Nb2TiMoO8 (Pmmm)

This crystal was modelled from Nb2TiVO8 (Pmmm; itself made from VO2 by substitution) by replacing V by Mo.

How was it computed?
The geometry is from PBEsol (VASP, 520 eV cutoff) under symmetry constraints. Single-point runs followed with LAK (VASP). Values from the machine-learned potential PET-OMat-S follow a separate relaxation.

Computing times, on virtual CPUs of a shared server
Method | k-points | One run
PBEsol (VASP) | 11×5×5 | 3.5 min on 8 CPUs
LAK (VASP) | 11×5×5 | 13 min on 8 CPUs
PET-OMat-S | n/a | under 1 s on 1 CPU
One run is the wall time to compute the 12-atom cell from scratch, at fixed geometry with those k-points, plus any analysis of its bands, orbitals and charges, which differs between methods.

A machine-learned potential finds that this structure, once disturbed, distorts and gains at least 10 meV per atom. The density of states is a broadened average over interpolated bands, and can be 20% or more from the value at the Fermi level itself. PBEsol often misses the gap of magnetic compounds like this one. The spins were started parallel, and another order may lie lower.

Where are the atoms?
Orthorhombic, Pmmm (No. 47), with a = 2.886 Å, b = 6.767 Å, c = 6.872 Å
O 2m (0, 0.290, 0), 2t (1/2, 1/2, 0.291), 2n (0, 0.200, 1/2), 2s (1/2, 0, 0.209)
Ti 1d (1/2, 0, 1/2)
Mo 1a (0, 0, 0)
Nb 1f (1/2, 1/2, 0), 1g (0, 1/2, 1/2)

What does the calculation predict?
Property | Method and value
Formation energy (eV/atom) | PBEsol gives −2.580
Spin moment per atom (μB) | PBEsol gives 0.07, LAK gives 0.24
Volume per atom (Å³) | PBEsol gives 11.19, PET-OMat-S gives 12.00
Bulk modulus (GPa) | PET-OMat-S gives 203
Density of states within 0.4 eV of E_F (states/eV per atom) | PBEsol gives 0.52, LAK gives 0.31

It has no band gap in PBEsol, and the states at the Fermi level are mainly Mo d and Nb d.

What is known of its stability?
At 0 K, PET-OMat-S finds it unstable, with imaginary vibration at the zone centre (down to 172i cm⁻¹).